Crystal record: ZrV3N4 (I4/mmm)

This crystal was built from ZrTi3N4 (I4/mmm; itself made from TiN by substitution) by replacing Ti by V.

Method
Structure relaxed by r2SCAN in our DFT code. Also run on that structure: the hybrid HSE06 (our DFT code) and RPA@r2SCAN (VASP). Relaxed separately: PBEsol (our DFT code).

Computing times, on virtual CPUs of a shared AMD EPYC server
Method | k-points | One run
r2SCAN (our DFT code) | 11×11×11 | 45 s on 1 CPU
PBEsol (our DFT code) | 11×11×11 | 39 s on 1 CPU
r2SCAN+SOC (our DFT code) | 11×11×11 | 1.9 min on 1 CPU
HSE06 (our DFT code) | 9×9×9 | 58 s on 6 CPUs
HSEsol (our DFT code) | 9×9×9 | 53 s on 6 CPUs
RPA@r2SCAN (VASP) | n/a | not given
One run is the wall time to compute the 8-atom cell from scratch, at fixed geometry with those k-points, plus any analysis of its bands, orbitals and charges, which differs between methods. The RPA's time for a cell covers about twenty starts of its program, on the primitive cell and several k-meshes, which count as one run.

A machine-learned potential finds that this structure, once disturbed, distorts and gains at least 14 meV per atom. The RPA's numerical error is about 5 meV per atom in a crystal with a clear gap and 15 in one without, or at times three times that, so it doesn't resolve smaller differences. HSE06 tends to make a metal's bands too wide and its moments too large, so a GGA is often nearer to measurement. The density of states is a broadened average over interpolated bands, and can be 20% or more from the value at the Fermi level itself.

Properties
Method | Formation energy (eV/atom) | Volume per atom (Å³) | Density of states at E_F (states/eV per atom)
r2SCAN | −1.245 | 9.60 | 0.84
HSE06 | n/a | n/a | 0.61
PBEsol | −1.243 | 9.40 | 0.83
RPA@r2SCAN | −1.175 | n/a | n/a

It has no band gap in r2SCAN, and the states at the Fermi level are mainly V d. It has none in HSE06 or HSEsol either.

Stability
At 0 K, PBEsol finds it unstable, with imaginary vibration at the zone centre (down to 125i cm⁻¹).

Structure
Tetragonal, I4/mmm (No. 139), with a = 4.271 Å, c = 8.422 Å
N 4c (0, 1/2, 0), 4e (0, 0, 0.259)
V 4d (0, 1/2, 1/4), 2b (0, 0, 1/2)
Zr 2a (0, 0, 0)